Relaxed structures: Ga2TeSe

In Ga2TeSe, one Te atom in 8 was replaced by S, As or Sb. All runs used one cell of 32 atoms, in which the atoms and the lattice relaxed.

S substituting for Te in Ga2TeSe (P-6m2), 1 in 8, relaxed in PBE+D3(BJ) (GPAW):
{"group": "P3m1", "cell": {"a": 7.808, "c": 16.414}, "sites": [["Ga", "1a", 0, 0, 0.0753], ["Ga", "1a", 0, 0, 0.9257], ["Ga", "1c", "2/3", "1/3", 0.4253], ["Ga", "1c", "2/3", "1/3", 0.5733], ["Ga", "3d", 0.0001, 0.5, 0.9256], ["Ga", "3d", 0.0004, 0.5002, 0.0752], ["Ga", "3d", 0.1595, 0.319, 0.4232], ["Ga", "3d", 0.1642, 0.3285, 0.5721], ["S", "1a", 0, 0, 0.3605], ["Se", "1c", "2/3", "1/3", 0.1433], ["Se", "1c", "2/3", "1/3", 0.8569], ["Se", "3d", 0.1664, 0.3328, 0.1439], ["Se", "3d", 0.1666, 0.3333, 0.8571], ["Te", "1a", 0, 0, 0.6585], ["Te", "3d", 0.0019, 0.501, 0.6542], ["Te", "3d", 0.5005, 0.0009, 0.3423]]}
